Crystal record: Al4HfTiC5 (R3m)

This crystal was modelled from Al4HfZrC5 (R3m; itself made from Al4Hf2C5 by substitution) by replacing Zr by Ti.

PBEsol: plane-wave DFT (VASP), gave the structure
MACE-MPA-0: machine-learned potential, relaxed for itself

Computing times, on virtual CPUs of a shared server
Method | k-points | One run
PBEsol (VASP) | 10×10×10 | 5.3 min on 2 CPUs
revTPSS (VASP) | 10×10×10 | 9.7 min on 4 CPUs
MACE-MPA-0 | n/a | under 1 s on 1 CPU
One run is the wall time to compute the 11-atom cell from scratch, at fixed geometry with those k-points, plus any analysis of its bands, orbitals and charges, which differs between methods.

The density of states is a broadened average over interpolated bands, and can be 20% or more from the value at the Fermi level itself. The formation energy's elemental references include diamond-cubic C.

The crystal is trigonal (R3m). Its primitive cell in POSCAR format:
Al4HfTiC5
1.0
1.638 2.8371 0
-1.638 2.8371 0
-1.638 0.9457 13.3393
C Al Ti Hf
5 4 1 1
Direct
0.2688 0.4624 0.8063
0.7303 0.5394 0.1909
0.0024 0.9953 0.0071
0.1345 0.7311 0.4034
0.8642 0.2715 0.5927
0.9127 0.1745 0.7382
0.1893 0.6214 0.5679
0.8095 0.3811 0.4284
0.086 0.828 0.258
0.366 0.268 0.0979
0.6364 0.7272 0.9093

Property | PBEsol | MACE-MPA-0
Formation energy (eV/atom) | −0.380 | −0.391
Volume per atom (Å³) | 11.27 | 11.54
Bulk modulus (GPa) | n/a | 204
Density of states within 0.4 eV of E_F (states/eV per atom) | 0.17 | n/a

It has no band gap in PBEsol.

At 0 K, MACE-MPA-0 finds no imaginary vibration in a supercell of 44 atoms.